Relaxed structures from a DFT study of interstitial Cl in BAs (F-43m)

They can include metastable forms and reference structures, such as a clean host or a free molecule. Learned potentials proposed many of the starting structures, and made any amorphous part.

A periodic cell (As27B27Cl, atomic moments summing to 0.6 μB), relaxed in r2SCAN:
55
Lattice="-7.1767 0 7.1767 0 7.1767 7.1767 -7.1767 7.1767 0" pbc="T T T"
Cl -6.883 7.489 1.16
B -4.775 2.402 2.378
As -3.582 3.596 3.567
As -5.964 6.017 3.551
As -8.342 8.391 3.556
B -2.384 2.369 4.745
B -4.809 4.795 4.744
B -4.787 0.017 4.779
B -7.161 2.389 4.78
B -9.546 4.806 4.791
B -7.159 7.196 4.771
As -3.616 5.973 5.938
As -8.378 10.739 5.939
As -5.979 3.603 5.954
As -8.35 6.002 5.972
As -10.75 8.376 5.954
As -5.964 8.389 5.969
B -0.323 6.849 6.863
B -4.727 2.448 7.081
B -2.503 4.67 7.078
B -9.526 2.39 7.198
B -11.961 4.824 7.196
B -7.155 4.799 7.172
B -9.553 7.198 7.171
B -4.775 7.183 7.165
B -7.17 9.577 7.165
As -8.582 12.945 8.301
As -8.32 3.599 8.385
As -10.754 6.033 8.383
As -5.964 5.996 8.367
As -8.357 8.389 8.366
As -3.578 8.376 8.358
As -10.756 10.774 8.377
As -5.977 10.775 8.357
As -12.559 8.976 8.835
B -2.391 7.166 9.54
B -7.186 11.961 9.537
B -9.557 4.796 9.557
B -4.767 4.827 9.589
B -7.166 7.187 9.564
B -9.524 9.587 9.588
B -11.805 7.231 9.701
B -14.301 9.728 9.707
As -5.97 8.383 10.75
As -8.363 5.989 10.754
As -8.344 10.78 10.767
As -10.75 13.185 10.768
As -10.66 8.404 10.855
As -13.123 10.87 10.858
B -7.18 4.8 11.969
B -9.555 7.171 11.965
B -11.92 9.608 12.009
As -8.406 8.371 13.094
As -13.153 13.127 13.097
As -10.728 10.799 13.194

A periodic cell (As27B27Cl, charge +1), relaxed in HSE06:
55
Lattice="-7.1767 0 7.1767 0 7.1767 7.1767 -7.1767 7.1767 0" pbc="T T T"
Cl -6.95 7.425 1.217
B -4.772 2.404 2.38
As -3.576 3.6 3.558
As -5.964 6.031 3.552
As -8.324 8.392 3.555
B -2.373 2.38 4.734
B -4.797 4.803 4.734
B -4.796 0.021 4.787
B -7.156 2.381 4.787
B -9.546 4.807 4.802
B -0.008 4.797 4.792
B -7.15 7.204 4.777
B -2.381 7.166 4.788
As -5.982 3.623 5.945
As -3.624 5.982 5.939
As -10.728 8.371 5.944
As -8.371 10.732 5.941
As -8.343 6.01 5.968
As -5.959 8.394 5.972
B -0.335 6.841 6.873
B -4.703 2.471 7.06
B -2.512 4.666 7.072
B -9.529 2.39 7.203
B -11.961 4.821 7.203
B -7.15 4.815 7.173
B -9.539 7.202 7.173
B -4.775 7.19 7.17
B -7.164 9.578 7.169
As -8.619 12.908 8.344
As -8.321 3.615 8.369
As -10.737 6.029 8.368
As -5.961 6.006 8.369
As -8.348 8.391 8.369
As -3.579 8.377 8.361
As -10.748 10.784 8.417
As -5.976 10.772 8.36
As -12.637 8.891 8.684
B -7.181 11.951 9.549
B -9.551 4.8 9.56
B -4.776 4.838 9.603
B -7.164 7.189 9.57
B -2.401 7.172 9.552
B -9.517 9.577 9.601
B -11.786 7.253 9.67
B -14.273 9.748 9.672
As -5.967 8.387 10.748
As -8.36 5.992 10.754
As -8.344 10.781 10.782
As -10.748 13.187 10.784
As -10.663 8.406 10.854
As -13.122 10.868 10.856
B -11.92 9.609 12.007
As -8.414 8.369 13.1
As -13.156 13.119 13.105
As -10.729 10.799 13.197

A periodic cell (As27B27Cl, net moment 1 μB), relaxed in HSE06:
55
Lattice="-7.1767 0 7.1767 0 7.1767 7.1767 -7.1767 7.1767 0" pbc="T T T"
B -4.777 4.77 0.032
B -4.751 2.389 2.426
B -7.155 4.795 2.426
B -2.361 4.761 2.405
B -4.785 7.182 2.405
B -9.386 7.337 2.396
As -3.554 3.577 3.618
As -5.969 5.992 3.621
As -8.296 8.429 3.828
As -6.566 10.161 3.936
B -9.521 4.795 4.821
B -4.758 4.786 4.798
B -11.922 7.208 4.824
B -2.376 7.169 4.801
B -7.153 7.122 4.9
B -4.859 9.447 4.881
B -9.6 9.57 4.899
B -7.276 11.868 4.886
As -5.97 3.574 5.942
As -8.379 5.961 5.997
As -3.563 5.982 6.006
As -10.76 8.348 6
As -5.958 8.281 6.125
As -8.444 10.762 6.125
B -7.21 4.814 7.079
B -11.907 9.518 7.086
B -9.533 2.41 7.172
B -14.312 7.19 7.176
B -9.564 7.158 7.214
B -4.718 7.144 7.262
B -7.182 9.541 7.265
B -9.579 12.004 7.265
As -8.315 3.635 8.331
As -6.029 5.963 8.256
As -13.087 8.408 8.333
As -10.756 10.7 8.267
As -10.758 5.963 8.399
As -8.381 8.341 8.439
As -3.527 8.405 8.399
As -5.965 10.756 8.412
As -8.318 13.195 8.4
B -5.294 4.253 9.005
B -6.509 3.037 9.149
B -7.147 7.108 9.597
B -9.614 9.573 9.6
Cl -12.036 11.903 10.689
As -8.361 5.93 10.796
As -5.949 8.343 10.759
As -10.794 8.36 10.797
As -8.378 10.772 10.758
As -10.416 13.483 10.941
B -7.168 9.553 11.938
As -8.35 8.37 13.154
As -10.791 10.761 13.151
As -13.139 13.112 13.156

A periodic cell (As27B27Cl, charge -1), relaxed in HSE06:
55
Lattice="-7.1767 0 7.1767 0 7.1767 7.1767 -7.1767 7.1767 0" pbc="T T T"
B -4.77 4.775 0.026
B -2.231 0.138 2.366
B -4.75 2.388 2.418
B -7.155 4.794 2.418
B -2.359 4.762 2.41
B -4.782 7.185 2.411
As -3.55 3.571 3.617
As -5.974 5.995 3.62
As -8.32 8.401 3.743
As -6.577 10.151 3.974
B -9.524 4.827 4.802
B -4.761 4.782 4.792
B -11.89 7.207 4.808
B -2.374 7.17 4.809
B -7.174 7.13 4.88
B -9.591 9.548 4.879
B -4.852 9.45 4.898
B -7.277 11.871 4.91
As -5.965 3.577 5.957
As -8.375 5.964 5.991
As -3.569 5.976 6.008
As -10.754 8.353 5.995
As -5.965 8.277 6.114
As -8.451 10.755 6.12
B -7.212 4.826 7.093
B -11.893 9.515 7.102
B -9.527 2.421 7.174
B -14.3 7.197 7.178
B -9.562 7.159 7.21
B -4.73 7.144 7.259
B -7.182 9.541 7.261
B -9.58 11.994 7.264
As -8.306 3.633 8.344
As -6.017 5.958 8.28
As -13.088 8.417 8.346
As -10.762 10.715 8.293
As -10.756 5.965 8.4
As -8.38 8.341 8.438
As -3.529 8.404 8.383
As -5.962 10.758 8.403
As -8.316 13.194 8.385
B -5.296 4.253 9.057
B -6.51 3.036 9.18
B -7.145 7.112 9.601
B -9.607 9.576 9.604
As -8.355 5.929 10.806
As -5.941 8.342 10.764
As -10.792 8.366 10.806
As -8.378 10.779 10.764
Cl -12.101 11.859 10.754
As -10.434 13.466 10.844
B -7.159 9.561 11.937
As -10.769 10.776 13.142
As -13.124 13.133 13.149
As -8.343 8.377 13.155

A periodic cell (As27B27Cl, charge +1), relaxed in DD-RSH-CAM:
55
Lattice="-7.1767 0 7.1767 0 7.1767 7.1767 -7.1767 7.1767 0" pbc="T T T"
Cl -6.953 7.423 1.22
B -4.772 2.404 2.381
As -3.576 3.6 3.558
As -5.964 6.032 3.551
As -8.323 8.391 3.554
B -2.372 2.38 4.734
B -4.798 4.804 4.733
B -4.796 0.022 4.787
B -7.155 2.38 4.787
B -9.546 4.806 4.802
B -0.007 4.798 4.793
B -7.15 7.204 4.777
B -2.381 7.166 4.789
As -5.983 3.625 5.943
As -3.624 5.984 5.939
As -10.726 8.37 5.942
As -8.369 10.731 5.941
As -8.344 6.009 5.967
As -5.959 8.394 5.971
B -0.335 6.842 6.875
B -4.704 2.47 7.056
B -2.512 4.666 7.072
B -9.53 2.39 7.205
B -11.961 4.821 7.204
B -7.151 4.815 7.173
B -9.538 7.201 7.173
B -4.775 7.19 7.17
B -7.164 9.577 7.17
As -8.619 12.908 8.348
As -8.321 3.615 8.368
As -10.737 6.029 8.368
As -5.961 6.006 8.369
As -8.348 8.391 8.368
As -3.58 8.377 8.361
As -10.749 10.782 8.418
As -5.975 10.772 8.36
As -12.637 8.891 8.682
B -9.551 4.8 9.56
B -4.776 4.838 9.604
B -7.164 7.19 9.57
B -2.401 7.174 9.554
B -9.517 9.577 9.601
B -7.18 11.951 9.55
B -11.787 7.252 9.669
B -14.274 9.748 9.671
As -5.967 8.387 10.747
As -8.359 5.992 10.754
As -8.344 10.782 10.781
As -10.748 13.187 10.784
As -10.664 8.406 10.853
As -13.123 10.867 10.855
B -11.92 9.609 12.006
As -8.413 8.371 13.101
As -13.154 13.12 13.106
As -10.729 10.799 13.196

A periodic cell (As27B27Cl, net moment 1 μB), relaxed in DD-RSH-CAM:
55
Lattice="-7.1767 0 7.1767 0 7.1767 7.1767 -7.1767 7.1767 0" pbc="T T T"
B -4.776 4.771 0.032
B -4.751 2.389 2.426
B -7.154 4.794 2.426
B -2.362 4.761 2.406
B -4.784 7.181 2.406
B -9.386 7.337 2.393
As -3.554 3.577 3.618
As -5.969 5.991 3.621
As -8.296 8.428 3.825
As -6.565 10.162 3.94
B -9.523 4.794 4.819
B -4.758 4.786 4.799
B -11.923 7.206 4.822
B -2.376 7.17 4.801
B -7.153 7.122 4.899
B -4.856 9.448 4.881
B -9.601 9.57 4.898
B -7.274 11.87 4.887
As -5.97 3.574 5.943
As -8.38 5.96 5.994
As -3.563 5.982 6.006
As -10.761 8.347 5.998
As -5.958 8.28 6.123
As -8.443 10.762 6.124
B -7.211 4.814 7.081
B -11.907 9.518 7.088
B -9.533 2.411 7.171
B -14.312 7.19 7.175
B -9.563 7.159 7.214
B -4.718 7.144 7.263
B -7.181 9.541 7.264
B -9.578 12.004 7.265
As -8.316 3.633 8.333
As -6.028 5.964 8.258
As -13.089 8.406 8.336
As -10.755 10.701 8.268
As -10.757 5.964 8.399
As -8.381 8.341 8.439
As -3.529 8.406 8.398
As -5.964 10.757 8.41
As -8.317 13.194 8.399
B -5.295 4.253 9.01
B -6.509 3.037 9.151
B -7.147 7.109 9.598
B -9.613 9.573 9.601
Cl -12.036 11.903 10.693
As -8.361 5.93 10.796
As -5.949 8.344 10.759
As -10.794 8.36 10.798
As -8.377 10.772 10.758
As -10.419 13.48 10.935
B -7.168 9.553 11.938
As -8.35 8.37 13.154
As -10.79 10.762 13.15
As -13.138 13.113 13.155

A periodic cell (As27B27Cl, charge -1), relaxed in DD-RSH-CAM:
55
Lattice="-7.1767 0 7.1767 0 7.1767 7.1767 -7.1767 7.1767 0" pbc="T T T"
B -4.77 4.775 0.026
B -2.231 0.138 2.364
B -4.75 2.389 2.418
B -7.154 4.794 2.418
B -2.359 4.763 2.411
B -4.781 7.184 2.411
As -3.55 3.571 3.617
As -5.974 5.995 3.62
As -8.319 8.402 3.74
As -6.578 10.15 3.976
B -9.525 4.825 4.801
B -4.762 4.782 4.793
B -11.892 7.206 4.807
B -2.374 7.17 4.809
B -7.173 7.13 4.88
B -9.591 9.548 4.879
B -4.85 9.451 4.898
B -7.275 11.873 4.91
As -5.966 3.577 5.959
As -8.376 5.964 5.989
As -3.569 5.976 6.008
As -10.754 8.353 5.994
As -5.964 8.278 6.112
As -8.45 10.756 6.118
B -7.213 4.826 7.094
B -11.893 9.514 7.103
B -9.527 2.421 7.174
B -14.299 7.197 7.178
B -9.563 7.159 7.21
B -4.73 7.144 7.259
B -7.181 9.541 7.261
B -9.579 11.994 7.264
As -8.308 3.632 8.345
As -6.016 5.959 8.281
As -13.089 8.416 8.347
As -10.761 10.716 8.295
As -10.756 5.965 8.4
As -8.38 8.342 8.437
As -3.53 8.404 8.382
As -5.963 10.758 8.402
As -8.316 13.193 8.384
B -5.296 4.253 9.06
B -6.511 3.036 9.181
B -7.145 7.113 9.602
B -9.607 9.575 9.605
As -8.354 5.929 10.806
As -5.941 8.343 10.764
As -10.792 8.366 10.806
As -8.377 10.779 10.764
Cl -12.1 11.861 10.755
As -10.437 13.464 10.842
B -7.159 9.561 11.938
As -10.769 10.776 13.141
As -13.123 13.134 13.149
As -8.343 8.376 13.155
